Relaxed structures from a DFT study of Hf on Ge's site in GeTe (R3m)

They can include metastable forms and reference structures, such as a clean host or a free molecule. Learned potentials proposed many of the starting structures, and made any amorphous part.

A periodic cell (Ge24HfTe25, charge +2), relaxed in r2SCAN+rVV10:
50
Lattice="0 0 -10.8076 10.4285 6.0209 -3.6025 0 -12.0418 -3.6025" pbc="T T T"
Ge 8.306 -4.854 -14.42
Ge 10.391 -1.161 -14.412
Te 0.052 -9.704 -13.098
Te 2.103 -6.049 -12.952
Te 6.303 1.229 -12.96
Te 8.456 4.88 -13.025
Te 6.267 -6.032 -12.914
Te 4.2 -2.413 -12.943
Te 8.36 -2.408 -12.914
Ge 2.058 -3.638 -10.859
Ge 6.101 -3.556 -10.936
Ge 10.407 -3.623 -10.859
Ge 4.191 0.011 -10.868
Ge 8.296 -0.02 -10.855
Ge 4.14 -7.252 -10.837
Ge 6.213 3.583 -10.828
Ge 10.378 3.601 -10.818
Te 2.058 -1.139 -9.495
Te 2.098 -8.436 -9.297
Te 0.028 -4.806 -9.32
Te 4.17 -4.789 -9.344
Te 8.365 -4.818 -9.306
Te 6.245 -1.181 -9.347
Te 4.193 2.414 -9.314
Te 8.34 2.417 -9.314
Ge 8.313 -2.429 -7.252
Ge 10.404 1.045 -7.329
Ge 8.323 4.797 -7.288
Ge 2.081 -6.025 -7.231
Ge 6.252 -6.011 -7.248
Ge 4.196 -2.465 -7.209
Ge 2.08 1.194 -7.197
Ge 6.225 1.18 -7.237
Te 4.222 -7.201 -5.756
Te 0.017 -7.199 -5.732
Te 2.099 -3.602 -5.714
Te 6.282 -3.6 -5.715
Te 0.002 0 -5.691
Te 4.179 0.008 -5.69
Te 8.372 -0.017 -5.742
Te 6.261 3.609 -5.719
Ge 4.314 2.489 -3.779
Ge 2.115 -8.424 -3.664
Ge 4.132 -4.853 -3.654
Ge 2.061 -1.215 -3.655
Ge 6.252 -1.213 -3.625
Ge 8.351 2.392 -3.647
Te 0.013 -2.39 -2.103
Te 2.076 1.2 -2.141
Hf 0.031 0.008 -0.451

A periodic cell (Ge24HfTe25), relaxed in r2SCAN+rVV10:
50
Lattice="0 0 -10.8076 10.4285 6.0209 -3.6025 0 -12.0418 -3.6025" pbc="T T T"
Ge 8.336 -4.872 -14.461
Ge 10.408 -1.172 -14.411
Te 0.048 -9.693 -13.011
Te 2.104 -6.048 -12.951
Te 8.335 4.809 -12.984
Te 6.26 -6.049 -12.893
Te 4.185 -2.41 -12.937
Te 8.356 -2.431 -12.924
Te 6.261 1.198 -12.882
Ge 4.149 -7.269 -10.855
Ge 2.05 -3.609 -10.851
Ge 6.141 -3.599 -10.903
Ge 4.223 0.04 -10.949
Ge 8.291 -0.003 -10.866
Ge 10.384 3.63 -10.859
Ge 6.192 3.57 -10.835
Te 2.064 -1.143 -9.411
Te 2.075 -8.463 -9.269
Te 0.009 -4.8 -9.327
Te 4.17 -4.812 -9.332
Te 8.371 -4.843 -9.257
Te 6.246 -1.184 -9.349
Te 4.175 2.406 -9.291
Te 8.323 2.419 -9.291
Ge 8.41 4.852 -7.376
Ge 0.007 -9.651 -7.313
Ge 6.27 -6.064 -7.321
Ge 10.386 1.091 -7.299
Ge 2.111 1.211 -7.291
Ge 6.214 1.193 -7.257
Ge 2.07 -6.043 -7.23
Ge 8.333 -2.45 -7.245
Ge 4.197 -2.447 -7.208
Te 0.011 -7.216 -5.727
Te 4.169 -7.223 -5.678
Te 2.081 -3.6 -5.72
Te 6.281 -3.622 -5.722
Te 0 -0.002 -5.67
Te 4.143 -0.001 -5.662
Te 8.348 -0.008 -5.729
Te 6.237 3.592 -5.667
Te 10.421 3.644 -5.657
Ge 4.316 2.488 -3.762
Hf 10.368 5.979 -3.818
Ge 2.148 -8.412 -3.74
Ge 4.149 -4.868 -3.663
Ge 2.073 -1.191 -3.714
Ge 8.319 2.434 -3.719
Ge 6.235 -1.213 -3.624
Te 1.936 1.115 -2.059

A periodic cell (Ge24HfTe25, charge +1, atomic moments summing to 0.5 μB), relaxed in r2SCAN+rVV10:
50
Lattice="0 0 -10.8076 10.4285 6.0209 -3.6025 0 -12.0418 -3.6025" pbc="T T T"
Ge 8.308 -4.871 -14.429
Ge 10.391 -1.166 -14.411
Te 0.046 -9.69 -13.048
Te 8.383 4.835 -12.991
Te 2.098 -6.055 -12.948
Te 6.252 -6.044 -12.901
Te 4.189 -2.417 -12.939
Te 8.35 -2.424 -12.92
Te 6.282 1.208 -12.926
Ge 6.118 -3.577 -10.911
Ge 10.422 -3.618 -10.897
Ge 4.2 0.021 -10.901
Ge 8.29 -0.018 -10.856
Ge 4.14 -7.261 -10.835
Ge 2.051 -3.623 -10.847
Ge 6.203 3.576 -10.829
Ge 10.37 3.606 -10.828
Te 2.067 -1.144 -9.447
Te 2.076 -8.45 -9.283
Te 0.01 -4.804 -9.321
Te 4.167 -4.803 -9.331
Te 8.373 -4.825 -9.284
Te 6.236 -1.186 -9.346
Te 4.176 2.407 -9.293
Te 8.325 2.411 -9.3
Te 10.423 6.014 -9.284
Ge 6.257 -6.045 -7.274
Ge 10.393 1.058 -7.306
Ge 8.39 4.841 -7.34
Ge 2.067 -6.034 -7.224
Ge 4.191 -2.465 -7.205
Ge 8.32 -2.442 -7.243
Ge 2.11 1.21 -7.244
Ge 6.216 1.183 -7.236
Te 0.007 -7.214 -5.727
Te 4.189 -7.211 -5.719
Te 2.081 -3.606 -5.716
Te 6.277 -3.619 -5.716
Te 4.155 -0.005 -5.674
Te 8.353 -0.014 -5.729
Te 6.248 3.602 -5.697
Hf 10.398 5.997 -3.908
Ge 4.32 2.49 -3.775
Ge 2.122 -8.424 -3.694
Ge 4.134 -4.864 -3.656
Ge 2.078 -1.209 -3.693
Ge 8.328 2.412 -3.674
Ge 6.242 -1.222 -3.62
Te 0.009 -2.384 -2.083
Te 1.991 1.147 -2.112

A periodic cell (Ge24HfTe25, charge +1, atomic moments summing to 0.5 μB), relaxed in r2SCAN+rVV10:
50
Lattice="0 0 -10.8076 10.4285 6.0209 -3.6025 0 -12.0418 -3.6025" pbc="T T T"
Ge 10.426 -1.322 -14.622
Ge 8.127 -4.699 -14.549
Te 0.071 -9.497 -13.07
Te 2.152 -6.005 -12.998
Te 6.299 -6.018 -13.002
Te 4.225 -2.401 -12.961
Te 8.376 -2.419 -13.038
Te 6.29 1.194 -12.986
Te 8.263 4.755 -13.039
Ge 4.251 0.029 -10.979
Ge 6.397 3.678 -11.03
Ge 4.194 -7.244 -10.898
Ge 2.061 -3.642 -10.936
Ge 6.327 -3.648 -10.862
Ge 8.36 0.006 -10.867
Te 2.253 -1.234 -9.469
Te 2.126 -8.415 -9.415
Te 0.051 -4.766 -9.361
Te 4.217 -4.832 -9.405
Te 6.32 -1.177 -9.397
Te 8.381 2.42 -9.397
Te 8.374 -4.826 -9.334
Te 4.137 2.372 -9.329
Te 10.397 5.985 -9.036
Hf 0.058 0.018 -8.189
Ge 6.202 -6.004 -7.359
Ge 4.069 -2.374 -7.43
Ge 2.1 -6.043 -7.292
Ge 0.01 -2.674 -7.336
Ge 8.322 -2.441 -7.333
Ge 6.268 1.214 -7.29
Ge 2.379 1.357 -7.35
Ge 8.326 4.794 -7.276
Ge 0.006 -9.641 -7.246
Te 0.054 -7.21 -5.757
Te 4.198 -7.212 -5.784
Te 2.108 -3.604 -5.835
Te 6.343 -3.623 -5.757
Te 4.215 0.003 -5.812
Te 8.364 0.027 -5.801
Te 6.264 3.603 -5.703
Ge 2.165 -8.406 -3.771
Ge 8.342 2.33 -3.754
Ge 0.01 -4.761 -3.653
Ge 4.195 -4.839 -3.663
Ge 6.255 -1.209 -3.687
Ge 4.149 2.378 -3.684
Ge 2.096 -1.218 -3.644
Te 0.015 -2.398 -2.127
Te 2.093 1.191 -2.122

A periodic cell (Ge24HfTe25), relaxed in r2SCAN+rVV10:
50
Lattice="0 0 -10.8076 10.4285 6.0209 -3.6025 0 -12.0418 -3.6025" pbc="T T T"
Ge 8.363 -4.833 -14.503
Ge 6.22 -8.44 -14.439
Te 0.026 -9.675 -13.044
Te 2.092 -6.026 -12.959
Te 8.371 -2.39 -12.951
Te 6.262 1.226 -12.955
Te 4.184 -9.578 -12.927
Te 6.26 -6.006 -12.929
Te 4.203 -2.39 -12.941
Te 8.39 4.807 -12.921
Ge 10.42 -3.55 -11.082
Ge 2.12 -10.806 -10.871
Ge 0.04 -7.168 -10.876
Ge 4.152 -7.231 -10.917
Ge 8.323 -7.21 -10.918
Ge 6.17 -3.585 -10.928
Ge 4.166 0.025 -10.916
Ge 8.303 -0.014 -10.879
Ge 2.075 -3.617 -10.846
Ge 10.391 3.601 -10.808
Te 2.024 -1.095 -9.503
Te 8.475 -4.752 -9.386
Te 6.229 -1.158 -9.372
Te 0.032 -12.006 -9.316
Te 2.096 -8.41 -9.312
Te 6.249 -8.397 -9.323
Te 0.017 -4.802 -9.332
Te 4.17 -4.764 -9.342
Te 8.332 2.434 -9.313
Hf 10.252 -6.008 -7.505
Ge 6.564 -6.03 -7.356
Ge 4.203 -9.565 -7.3
Ge 8.354 -2.467 -7.276
Ge 10.408 1.048 -7.329
Ge 6.225 1.21 -7.253
Ge 2.091 -6.023 -7.228
Ge 4.207 -2.476 -7.239
Te 8.361 0.005 -5.752
Te 1.928 -10.816 -5.733
Te 0.007 -7.194 -5.745
Te 4.183 -7.187 -5.689
Te 2.099 -3.589 -5.717
Te 6.282 -3.626 -5.719
Te 4.17 0.032 -5.697
Te 10.41 3.678 -5.701
Ge 2.228 -8.334 -3.823
Ge 4.184 -4.852 -3.72
Ge 2.068 -1.161 -3.658
Ge 8.318 2.358 -3.705
Ge 6.241 -1.218 -3.65

A periodic cell (Ge24HfTe25, charge +2), relaxed in r2SCAN+rVV10:
50
Lattice="0 0 -10.8076 10.4285 6.0209 -3.6025 0 -12.0418 -3.6025" pbc="T T T"
Ge 10.424 -1.309 -14.603
Ge 8.125 -4.69 -14.527
Te 0.04 -9.483 -13.07
Te 8.27 4.759 -13.062
Te 2.15 -6.008 -12.996
Te 6.306 -6.007 -13.025
Te 4.217 -2.409 -12.954
Te 8.38 -2.413 -13.038
Te 6.289 1.186 -12.985
Ge 6.441 3.704 -11.064
Ge 4.253 0.013 -10.961
Ge 4.186 -7.24 -10.878
Ge 2.044 -3.661 -10.95
Ge 6.318 -3.646 -10.851
Ge 8.356 0.003 -10.871
Ge 10.424 -3.614 -10.844
Te 2.248 -1.268 -9.468
Te 2.13 -8.403 -9.404
Te 0.043 -4.775 -9.358
Te 4.21 -4.824 -9.403
Te 6.315 -1.179 -9.395
Te 8.393 2.424 -9.421
Te 8.376 -4.818 -9.338
Te 4.158 2.382 -9.345
Hf 0.06 0.021 -8.238
Ge 4.087 -2.385 -7.403
Ge 8.295 -2.447 -7.35
Ge 2.43 1.385 -7.359
Ge 2.086 -6.05 -7.268
Ge 6.17 -5.983 -7.349
Ge 0.015 -2.68 -7.318
Ge 6.268 1.196 -7.274
Ge 8.342 4.801 -7.25
Te 4.187 -7.213 -5.78
Te 2.113 -3.601 -5.832
Te 6.329 -3.621 -5.757
Te 4.228 -0.002 -5.802
Te 8.371 0.013 -5.798
Te 6.288 3.613 -5.75
Te 0.04 -7.208 -5.745
Te 0.023 0 -5.519
Ge 2.153 -8.394 -3.751
Ge 4.19 -4.837 -3.669
Ge 6.244 -1.215 -3.667
Ge 8.347 2.29 -3.745
Ge 4.106 2.353 -3.657
Ge 0.013 -4.769 -3.646
Ge 2.092 -1.227 -3.638
Te 0.026 -2.401 -2.13
Te 2.079 1.188 -2.128

A periodic cell (Ge24HfTe25), relaxed in r2SCAN+rVV10:
50
Lattice="0 0 -10.8076 10.4285 6.0209 -3.6025 0 -12.0418 -3.6025" pbc="T T T"
Ge 8.132 -4.702 -14.566
Te 0.091 -9.503 -13.061
Te 2.156 -6.002 -13
Te 6.291 -6.032 -12.976
Te 4.227 -2.388 -12.965
Te 8.377 -2.421 -13.044
Te 6.288 1.199 -12.983
Te 8.246 4.745 -13.019
Ge 0.005 -7.356 -11.039
Ge 4.243 0.051 -10.989
Ge 6.359 3.657 -10.999
Ge 4.221 -7.248 -10.917
Ge 6.334 -3.653 -10.869
Ge 2.072 -3.625 -10.937
Ge 8.368 0.013 -10.861
Te 2.256 -1.215 -9.465
Te 2.127 -8.425 -9.425
Te 0.061 -4.754 -9.363
Te 4.217 -4.837 -9.406
Te 6.323 -1.174 -9.4
Te 8.362 2.421 -9.374
Te 8.368 -4.836 -9.338
Te 4.126 2.364 -9.305
Te 10.353 5.961 -8.986
Hf 0.048 0.012 -8.133
Ge 6.217 -6.023 -7.366
Ge 0.008 -2.671 -7.359
Ge 4.065 -2.356 -7.442
Ge 2.107 -6.041 -7.31
Ge 8.343 -2.439 -7.331
Ge 6.275 1.234 -7.313
Ge 2.336 1.33 -7.339
Ge 8.316 4.786 -7.313
Ge 0.017 -9.655 -7.247
Te 0.062 -7.212 -5.756
Te 4.196 -7.218 -5.777
Te 2.106 -3.602 -5.839
Te 6.356 -3.617 -5.76
Te 4.209 0.011 -5.82
Te 8.359 0.031 -5.804
Te 6.247 3.591 -5.663
Ge 2.181 -8.421 -3.78
Ge 8.336 2.351 -3.763
Ge 0.012 -4.755 -3.664
Ge 4.207 -4.832 -3.656
Ge 6.262 -1.201 -3.706
Ge 4.186 2.401 -3.713
Ge 2.086 -1.203 -3.648
Te 0.007 -2.401 -2.135
Te 2.1 1.196 -2.106

A periodic cell (Ge49HfTe50, charge +2), relaxed in r2SCAN+rVV10:
100
Lattice="10.4285 -6.0209 -7.205 0 12.0418 -7.205 10.4285 6.0209 7.205" pbc="T T T"
Ge 10.444 3.572 -10.9
Ge 8.34 7.181 -10.871
Ge 12.547 7.179 -10.867
Te 10.439 -1.132 -9.417
Te 8.358 2.467 -9.419
Te 12.521 2.466 -9.419
Te 6.267 6.07 -9.4
Te 10.441 6.077 -9.381
Te 14.613 6.072 -9.396
Te 4.206 9.687 -9.4
Te 8.345 9.684 -9.381
Te 12.542 9.686 -9.379
Te 16.669 9.685 -9.406
Ge 10.44 1.148 -7.293
Ge 8.392 4.769 -7.285
Ge 12.484 4.771 -7.284
Ge 10.444 8.324 -7.288
Ge 6.281 8.374 -7.282
Ge 14.608 8.375 -7.281
Ge 8.354 11.996 -7.24
Ge 12.535 11.997 -7.241
Te 10.44 -3.608 -5.972
Te 1.992 10.958 -5.917
Te 18.886 10.957 -5.916
Te 8.358 0.042 -5.81
Te 12.518 0.043 -5.813
Te 6.249 3.655 -5.792
Te 10.434 3.652 -5.807
Te 14.63 3.657 -5.793
Te 4.169 7.286 -5.808
Te 8.356 7.259 -5.808
Te 12.522 7.259 -5.809
Te 16.709 7.285 -5.813
Te 6.257 10.891 -5.789
Te 10.441 10.871 -5.773
Te 14.623 10.894 -5.791
Ge 4.385 2.459 -3.777
Ge 16.5 2.461 -3.787
Ge 10.443 13.017 -3.784
Ge 6.291 -1.26 -3.678
Ge 14.596 -1.257 -3.682
Ge 2.106 5.984 -3.689
Ge 6.291 6.005 -3.654
Ge 10.442 5.971 -3.666
Ge 14.599 6.01 -3.657
Ge 18.783 5.988 -3.69
Ge 4.205 9.589 -3.677
Ge 8.357 9.56 -3.659
Ge 12.536 9.559 -3.659
Ge 16.686 9.589 -3.677
Ge 6.268 13.19 -3.685
Ge 14.618 13.194 -3.685
Ge 10.447 -1.193 -3.6
Ge 8.38 2.38 -3.635
Ge 12.506 2.38 -3.639
Te 2.094 1.24 -2.176
Te 18.787 1.239 -2.176
Te 6.287 1.272 -2.197
Te 10.439 1.257 -2.164
Te 14.59 1.277 -2.203
Te 4.202 4.875 -2.217
Te 8.36 4.87 -2.188
Te 12.522 4.869 -2.194
Te 16.674 4.876 -2.221
Te 6.257 8.482 -2.178
Te 10.444 8.469 -2.182
Te 14.625 8.485 -2.176
Te 8.366 12.076 -2.225
Te 12.514 12.075 -2.225
Te 10.437 15.743 -2.145
Ge 4.213 -0.041 -0.066
Ge 16.677 -0.042 -0.073
Ge 2.136 3.616 -0.088
Ge 6.263 3.566 -0.062
Ge 14.628 3.569 -0.064
Ge 18.756 3.618 -0.091
Ge 4.189 7.174 -0.059
Ge 16.698 7.177 -0.06
Ge 6.295 10.796 -0.052
Ge 10.446 10.792 -0.077
Ge 14.593 10.795 -0.051
Ge 8.366 14.404 -0.076
Ge 12.525 14.403 -0.075
Ge 10.444 3.59 -0.033
Ge 8.363 7.179 -0.048
Ge 12.527 7.176 -0.047
Te 4.18 2.473 1.414
Te 8.345 2.481 1.419
Te 12.536 2.479 1.415
Te 16.7 2.472 1.407
Te 6.271 6.082 1.423
Te 10.438 6.077 1.425
Te 14.611 6.081 1.424
Te 8.377 9.679 1.417
Te 12.502 9.675 1.419
Te 10.441 13.303 1.404
Ge 8.319 4.75 3.54
Ge 12.563 4.75 3.544
Ge 10.439 8.391 3.55
Hf 10.435 6.105 6.685

A periodic cell (Ge49HfTe50), relaxed in r2SCAN+rVV10:
100
Lattice="10.4285 -6.0209 -7.205 0 12.0418 -7.205 10.4285 6.0209 7.205" pbc="T T T"
Hf 10.424 6.036 -11.651
Ge 10.42 3.301 -10.895
Ge 8.097 7.371 -10.876
Ge 12.745 7.367 -10.871
Te 10.422 -1.178 -9.383
Te 8.306 2.442 -9.398
Te 12.53 2.447 -9.408
Te 6.241 6.079 -9.38
Te 14.594 6.08 -9.382
Te 4.159 9.705 -9.365
Te 8.33 9.691 -9.418
Te 12.512 9.687 -9.415
Te 16.681 9.7 -9.361
Te 10.406 6.031 -8.981
Ge 10.424 1.158 -7.272
Ge 8.311 4.726 -7.285
Ge 12.526 4.729 -7.284
Ge 6.269 8.379 -7.233
Ge 10.422 8.422 -7.197
Ge 14.582 8.381 -7.232
Ge 8.362 12.025 -7.201
Ge 12.487 12.023 -7.202
Te 10.431 -3.471 -5.835
Te 8.335 0.054 -5.805
Te 12.509 0.053 -5.806
Te 10.415 3.655 -5.791
Te 4.17 7.26 -5.8
Te 12.507 7.255 -5.755
Te 16.674 7.259 -5.798
Te 2.159 10.847 -5.834
Te 18.696 10.846 -5.842
Te 6.259 10.903 -5.772
Te 14.58 10.905 -5.77
Te 6.208 3.619 -5.725
Te 14.627 3.625 -5.735
Te 8.329 7.255 -5.749
Te 10.421 10.916 -5.706
Ge 10.426 -1.289 -3.764
Ge 4.116 9.631 -3.76
Ge 16.728 9.628 -3.752
Ge 4.151 2.346 -3.657
Ge 8.367 2.348 -3.675
Ge 12.486 2.345 -3.671
Ge 16.704 2.34 -3.655
Ge 6.236 5.962 -3.654
Ge 6.231 -1.209 -3.639
Ge 14.618 -1.211 -3.638
Ge 2.092 5.925 -3.648
Ge 10.422 5.927 -3.612
Ge 18.758 5.927 -3.647
Ge 14.617 5.958 -3.645
Ge 8.324 9.561 -3.632
Ge 12.526 9.563 -3.635
Ge 6.287 13.198 -3.632
Ge 14.56 13.203 -3.63
Ge 10.421 13.265 -3.611
Te 6.261 1.256 -2.178
Te 10.423 1.254 -2.188
Te 14.582 1.252 -2.181
Te 4.16 4.846 -2.167
Te 8.306 4.839 -2.151
Te 16.687 4.843 -2.164
Te 6.227 8.467 -2.186
Te 10.423 8.47 -2.153
Te 14.617 8.47 -2.185
Te 8.334 12.091 -2.165
Te 12.504 12.092 -2.165
Te 2.069 1.239 -2.142
Te 18.78 1.237 -2.142
Te 12.536 4.837 -2.148
Te 10.421 15.709 -2.15
Ge 4.207 -0.005 -0.093
Ge 16.64 -0.01 -0.081
Ge 10.419 3.543 -0.066
Ge 2.133 3.561 -0.103
Ge 18.727 3.556 -0.088
Ge 8.328 7.157 -0.054
Ge 12.513 7.156 -0.051
Ge 10.427 10.697 -0.058
Ge 8.347 14.378 -0.056
Ge 12.503 14.381 -0.058
Ge 6.255 3.564 -0.043
Ge 14.575 3.575 -0.037
Ge 4.197 7.181 -0.047
Ge 16.654 7.179 -0.048
Ge 6.233 10.73 -0.048
Ge 14.622 10.73 -0.048
Te 8.322 2.462 1.424
Te 12.51 2.464 1.425
Te 10.416 6.049 1.4
Te 6.253 6.053 1.436
Te 14.583 6.054 1.438
Te 8.339 9.655 1.427
Te 12.503 9.656 1.426
Te 4.106 2.428 1.473
Te 16.73 2.431 1.474
Te 10.423 13.304 1.463
Ge 8.352 4.786 3.601
Ge 12.495 4.789 3.597
Ge 10.427 8.332 3.569

A periodic cell (Ge49HfTe50, charge +1, atomic moments summing to 0.5 μB), relaxed in r2SCAN+rVV10:
100
Lattice="10.4285 -6.0209 -7.205 0 12.0418 -7.205 10.4285 6.0209 7.205" pbc="T T T"
Hf 10.416 6.054 -11.76
Ge 10.419 3.328 -10.902
Ge 12.745 7.36 -10.85
Ge 8.095 7.364 -10.849
Te 10.42 -1.174 -9.397
Te 8.321 2.449 -9.423
Te 12.518 2.453 -9.428
Te 6.227 6.083 -9.399
Te 14.612 6.081 -9.395
Te 4.154 9.703 -9.371
Te 8.321 9.699 -9.424
Te 12.525 9.701 -9.42
Te 16.688 9.702 -9.368
Te 10.418 6.06 -9.061
Ge 10.428 1.153 -7.278
Ge 8.328 4.739 -7.283
Ge 12.521 4.739 -7.284
Ge 6.269 8.384 -7.244
Ge 10.425 8.435 -7.205
Ge 14.58 8.381 -7.245
Ge 8.366 12.034 -7.206
Ge 12.488 12.034 -7.207
Te 10.42 -3.443 -5.854
Te 8.334 0.062 -5.806
Te 12.513 0.061 -5.809
Te 6.226 3.637 -5.755
Te 14.617 3.638 -5.757
Te 10.42 3.657 -5.8
Te 4.174 7.259 -5.807
Te 8.335 7.263 -5.769
Te 12.506 7.262 -5.77
Te 16.669 7.257 -5.808
Te 2.157 10.819 -5.848
Te 18.68 10.82 -5.85
Te 6.269 10.902 -5.774
Te 14.576 10.904 -5.775
Te 10.424 10.92 -5.716
Ge 10.429 -1.266 -3.752
Ge 4.134 9.615 -3.756
Ge 16.718 9.614 -3.752
Ge 8.35 2.346 -3.657
Ge 12.502 2.346 -3.658
Ge 16.712 2.347 -3.655
Ge 4.14 2.352 -3.657
Ge 2.089 5.929 -3.664
Ge 18.761 5.928 -3.664
Ge 6.218 -1.206 -3.648
Ge 14.635 -1.206 -3.65
Ge 10.426 5.938 -3.621
Ge 6.241 5.965 -3.648
Ge 14.614 5.966 -3.648
Ge 8.331 9.556 -3.642
Ge 12.525 9.557 -3.647
Ge 6.305 13.205 -3.647
Ge 14.545 13.207 -3.649
Ge 10.422 13.271 -3.614
Te 2.072 1.241 -2.154
Te 18.775 1.241 -2.15
Te 6.248 1.255 -2.178
Te 10.422 1.26 -2.19
Te 14.593 1.253 -2.18
Te 8.315 4.849 -2.16
Te 12.53 4.846 -2.159
Te 4.155 4.851 -2.175
Te 16.687 4.851 -2.176
Te 6.234 8.469 -2.188
Te 10.425 8.468 -2.161
Te 14.61 8.468 -2.186
Te 8.339 12.084 -2.174
Te 12.501 12.086 -2.178
Te 10.421 15.711 -2.15
Ge 4.216 -0.02 -0.077
Ge 16.633 -0.016 -0.078
Ge 2.139 3.579 -0.098
Ge 10.425 3.552 -0.077
Ge 18.713 3.581 -0.098
Ge 8.341 7.154 -0.062
Ge 12.507 7.154 -0.059
Ge 6.252 10.732 -0.05
Ge 10.427 10.697 -0.062
Ge 8.347 14.353 -0.072
Ge 12.506 14.354 -0.075
Ge 6.276 3.578 -0.026
Ge 14.57 3.581 -0.021
Ge 4.202 7.192 -0.049
Ge 16.655 7.188 -0.05
Ge 14.603 10.734 -0.049
Te 8.334 2.468 1.422
Te 12.505 2.467 1.425
Te 6.255 6.061 1.428
Te 10.42 6.05 1.402
Te 14.586 6.064 1.428
Te 8.342 9.653 1.423
Te 12.502 9.655 1.425
Te 4.115 2.434 1.471
Te 16.728 2.435 1.472
Te 10.422 13.301 1.457
Ge 8.359 4.786 3.597
Ge 12.489 4.786 3.593
Ge 10.426 8.333 3.567

A periodic cell (Ge49HfTe50, charge +2), relaxed in r2SCAN+rVV10:
100
Lattice="10.4285 -6.0209 -7.205 0 12.0418 -7.205 10.4285 6.0209 7.205" pbc="T T T"
Ge 10.44 3.601 -10.881
Ge 8.346 7.241 -10.871
Ge 12.533 7.241 -10.872
Te 10.439 -1.184 -9.411
Te 8.36 2.411 -9.408
Te 12.523 2.413 -9.409
Te 6.27 6.028 -9.404
Te 10.44 6.03 -9.389
Te 14.612 6.03 -9.406
Te 4.197 9.63 -9.416
Te 8.356 9.647 -9.401
Te 16.687 9.633 -9.416
Te 12.53 9.65 -9.405
Ge 10.441 1.214 -7.275
Ge 8.385 4.835 -7.281
Ge 12.496 4.836 -7.282
Ge 6.276 8.426 -7.28
Ge 10.444 8.372 -7.291
Ge 14.609 8.427 -7.281
Te 10.441 -3.712 -5.94
Te 2.013 10.901 -5.937
Te 18.871 10.902 -5.939
Te 8.356 0 -5.8
Te 12.526 -0.002 -5.801
Te 6.256 3.616 -5.793
Te 10.442 3.623 -5.81
Te 14.627 3.616 -5.794
Te 4.179 7.241 -5.804
Te 8.36 7.224 -5.815
Te 12.527 7.223 -5.812
Te 16.706 7.241 -5.807
Te 6.263 10.844 -5.802
Te 10.443 10.848 -5.792
Te 14.622 10.844 -5.802
Ge 4.36 2.513 -3.769
Ge 16.522 2.514 -3.771
Ge 10.441 13.037 -3.786
Ge 6.281 -1.198 -3.674
Ge 10.441 -1.162 -3.656
Ge 14.605 -1.198 -3.678
Ge 2.098 6.028 -3.674
Ge 10.443 6.033 -3.654
Ge 18.784 6.03 -3.677
Ge 4.201 9.629 -3.658
Ge 8.348 9.614 -3.652
Ge 12.535 9.614 -3.65
Ge 16.682 9.628 -3.658
Ge 6.258 13.243 -3.679
Ge 14.625 13.241 -3.677
Ge 8.383 2.43 -3.648
Ge 12.503 2.428 -3.647
Ge 6.291 6.046 -3.649
Ge 14.596 6.045 -3.648
Te 2.083 1.198 -2.162
Te 6.288 1.229 -2.215
Te 10.442 1.21 -2.177
Te 14.598 1.227 -2.215
Te 18.8 1.199 -2.161
Te 4.207 4.832 -2.216
Te 8.364 4.834 -2.19
Te 12.522 4.833 -2.191
Te 16.681 4.83 -2.214
Te 6.26 8.442 -2.185
Te 10.441 8.435 -2.192
Te 14.626 8.442 -2.183
Te 8.357 12.024 -2.221
Te 12.525 12.027 -2.221
Te 10.443 15.68 -2.165
Ge 4.211 0.009 -0.069
Ge 16.671 0.009 -0.07
Ge 2.113 3.638 -0.069
Ge 6.264 3.616 -0.063
Ge 14.62 3.617 -0.064
Ge 18.767 3.641 -0.067
Ge 8.364 7.228 -0.051
Ge 12.515 7.228 -0.051
Ge 6.289 10.845 -0.052
Ge 10.442 10.856 -0.068
Ge 8.349 14.438 -0.074
Ge 12.536 14.437 -0.071
Ge 8.348 0.015 -0.039
Ge 12.537 0.015 -0.041
Ge 10.44 3.636 -0.042
Ge 4.192 7.22 -0.046
Ge 16.689 7.219 -0.043
Ge 14.592 10.846 -0.048
Te 4.184 2.417 1.407
Te 8.354 2.438 1.419
Te 12.531 2.439 1.418
Te 16.697 2.419 1.408
Te 6.284 6.018 1.414
Te 10.441 6.035 1.413
Te 14.595 6.017 1.414
Te 8.377 9.641 1.41
Te 12.504 9.639 1.412
Te 10.442 13.255 1.406
Ge 8.331 4.801 3.547
Ge 12.554 4.801 3.547
Ge 10.441 8.457 3.559
Hf 10.443 6.028 6.681

A periodic cell (Ge24HfTe25, charge +2), relaxed in HSE06:
50
Lattice="0 0 -10.8076 10.4285 6.0209 -3.6025 0 -12.0418 -3.6025" pbc="T T T"
Ge 8.312 -4.852 -14.42
Ge 10.4 -1.176 -14.411
Te 0.044 -9.708 -13.098
Te 2.1 -6.051 -12.956
Te 6.303 1.229 -12.965
Te 8.463 4.881 -13.038
Te 6.267 -6.028 -12.929
Te 4.197 -2.411 -12.943
Te 8.362 -2.413 -12.925
Ge 6.085 -3.543 -10.941
Ge 4.183 0.013 -10.85
Ge 4.139 -7.25 -10.831
Ge 2.062 -3.632 -10.84
Ge 10.408 -3.645 -10.849
Ge 8.302 -0.018 -10.85
Ge 6.226 3.59 -10.826
Ge 10.386 3.597 -10.817
Te 2.043 -1.133 -9.497
Te 4.174 -4.79 -9.352
Te 6.242 -1.182 -9.353
Te 2.099 -8.437 -9.302
Te 0.024 -4.815 -9.33
Te 8.362 -4.826 -9.304
Te 4.197 2.421 -9.319
Te 8.344 2.417 -9.324
Ge 10.407 1.015 -7.337
Ge 8.331 4.809 -7.286
Ge 2.08 -6.017 -7.224
Ge 6.253 -6.017 -7.227
Ge 4.185 -2.455 -7.208
Ge 8.32 -2.428 -7.24
Ge 2.08 1.199 -7.196
Ge 6.224 1.183 -7.226
Te 4.216 -7.204 -5.761
Te 0.013 -7.206 -5.74
Te 2.094 -3.597 -5.72
Te 6.276 -3.599 -5.727
Te 0.004 -0.003 -5.701
Te 4.174 0.009 -5.703
Te 8.374 -0.02 -5.75
Te 6.26 3.611 -5.727
Ge 4.343 2.503 -3.784
Ge 2.106 -8.433 -3.647
Ge 4.138 -4.848 -3.646
Ge 2.05 -1.21 -3.646
Ge 6.258 -1.215 -3.622
Ge 8.347 2.396 -3.627
Te 0.003 -2.391 -2.1
Te 2.079 1.195 -2.138
Hf 0.035 0.02 -0.45
